Relaxed structures: Cd2SSe

Films of Cd2SSe with (11-20) faces were cut to different thicknesses. Each has the bulk's composition, and bare surfaces. The in-plane lattice was held at the bulk's, and all atoms relaxed.

The (11-20) surface of Cd2SSe (P3m1), 4.2 Å film, relaxed in PBEsol (GPAW):
8
Lattice="6.8662 0 0 0 7.2807 0 0 0 15.1077" pbc="T T F"
Se 2.462 1.226 6.199
S 5.88 3.624 6.422
Cd 0.108 1.554 7.17
Cd 3.578 3.304 7.223
Cd 0.108 5.194 7.937
Cd 3.578 6.944 7.885
S 5.88 7.264 8.686
Se 2.462 4.867 8.909

The (11-20) surface of Cd2SSe (P3m1), 6.3 Å film, relaxed in PBEsol (GPAW):
12
Lattice="6.8662 0 0 0 7.2807 0 0 0 17.2154" pbc="T T F"
Se 2.544 1.006 6.281
S 5.966 3.774 6.443
Cd 0.158 1.627 6.937
Cd 3.628 3.233 6.888
Cd 3.342 0.056 8.608
S 5.923 0.074 8.608
Se 2.461 4.823 8.608
Cd 6.632 4.89 8.608
Cd 0.158 1.627 10.278
Cd 3.628 3.233 10.327
S 5.966 3.774 10.772
Se 2.544 1.006 10.935

The (11-20) surface of Cd2SSe (P3m1), 8.4 Å film, relaxed in PBEsol (GPAW):
16
Lattice="6.8662 0 0 0 7.2807 0 0 0 19.3231" pbc="T T F"
Se 2.548 1.074 6.197
S 5.977 3.714 6.466
Cd 3.65 3.224 7.02
Cd 0.207 1.606 7.062
Cd 3.404 0.023 8.417
Cd 6.697 4.893 8.53
S 5.943 0.041 8.652
Se 2.496 4.841 8.689
Se 2.496 1.2 10.634
S 5.943 3.681 10.671
Cd 6.697 1.253 10.793
Cd 3.404 3.663 10.906
Cd 0.207 5.246 12.261
Cd 3.65 6.864 12.303
S 5.977 0.073 12.858
Se 2.548 4.714 13.126
